Crystal record: IrRuNi2Si4 (Pm)

IrRuNi2Si4 was built from IrPdNi2Si4 (Pm; itself made from NiSi by substitution) by replacing Pd by Ru.

VASP relaxed the cell in PBEsol, with PBE PAW potentials (Si, Ni, Ru_pv, Ir), a 450 eV cutoff, Gaussian smearing of 0.1 eV. A copy was also relaxed with the machine-learned potential SevenNet-0.

Computing times, on virtual CPUs of a shared server
Method | k-points | One run
PBEsol (VASP) | 7×11×6 | 1.8 min on 2 CPUs
r2SCAN (VASP) | 7×11×6 | 7.5 min on 4 CPUs
SevenNet-0 | n/a | under 1 s on 1 CPU
One run is the wall time to compute the 8-atom cell from scratch, at fixed geometry with those k-points, plus any analysis of its bands, orbitals and charges, which differs between methods.

The density of states is a broadened average over interpolated bands, and can be 20% or more from the value at the Fermi level itself. The properties listed below are for a state with no moment on Ni.

Property | PBEsol | SevenNet-0
Formation energy (eV/atom) | −0.630 | −0.614
Volume per atom (Å³) | 12.78 | 13.24
Bulk modulus (GPa) | n/a | 190
Density of states at E_F (states/eV per atom) | 0.35 | n/a

It has no band gap in PBEsol, and the states at the Fermi level are mainly Ni d, Ir d and Ru d.

At 0 K, SevenNet-0 finds a vibration that is very soft or unstable.

The crystal is monoclinic (Pm). Its primitive cell in extended XYZ format, in Å:
8
Lattice="-0.0377 5.4792 0 0 0 -3.0018 -6.215 0.013 0" pbc="T T T"
Si -3.493 4.44 -1.501
Si -2.8 1.065 0
Si -5.81 1.761 -1.501
Si -0.4 3.704 0
Ni -4.324 2.785 0
Ni -1.924 2.719 -1.501
Ru -4.979 0.027 0
Ir -1.28 5.468 -1.501